Relaxed structures: Ca2MnO4

In Ca2MnO4, every Mn atom was replaced by V, Cr or Re. Each began in the structure of Ca2MnO4, and the atoms and the lattice relaxed within its symmetry.

Ca2MnO4 (I4/mmm), spin-polarized, not the ground state, unstable to distortion according to a learned potential, relaxed in r2SCAN (VASP):
{"group": "I4/mmm", "cell": {"a": 3.706, "c": 11.81}, "sites": [["Ca", "4e", 0, 0, 0.3554], ["Mn", "2a", 0, 0, 0], ["O", "4c", 0, 0.5, 0], ["O", "4e", 0, 0, 0.1621]]}

Ca2CrO4 (I4/mmm), spin-polarized, unstable to distortion according to a learned potential, relaxed in r2SCAN (VASP):
{"group": "I4/mmm", "cell": {"a": 3.692, "c": 12.025}, "sites": [["Ca", "4e", 0, 0, 0.3524], ["Cr", "2a", 0, 0, 0], ["O", "4c", 0, 0.5, 0], ["O", "4e", 0, 0, 0.1638]]}

Ca2ReO4 (I4/mmm), unstable to distortion according to a learned potential, relaxed in PBEsol (Quantum ESPRESSO):
{"group": "I4/mmm", "cell": {"a": 3.815, "c": 12.144}, "sites": [["Ca", "4e", 0, 0, 0.3492], ["O", "4c", 0, 0.5, 0], ["O", "4e", 0, 0, 0.1701], ["Re", "2a", 0, 0, 0]]}

Ca2ReO4 (I4/mmm), held on the lattice of Ca2MnO4, relaxed in r2SCAN (VASP):
{"group": "I4/mmm", "cell": {"a": 3.706, "c": 11.81}, "sites": [["Ca", "4e", 0, 0, 0.3512], ["O", "4c", 0, 0.5, 0], ["O", "4e", 0, 0, 0.1724], ["Re", "2a", 0, 0, 0]]}

Ca2ReO4 (I4/mmm), held on the lattice of Ca2MnO4, relaxed in PBEsol (Quantum ESPRESSO):
{"group": "I4/mmm", "cell": {"a": 3.69, "c": 11.687}, "sites": [["Ca", "4e", 0, 0, 0.3513], ["O", "4c", 0, 0.5, 0], ["O", "4e", 0, 0, 0.1726], ["Re", "2a", 0, 0, 0]]}
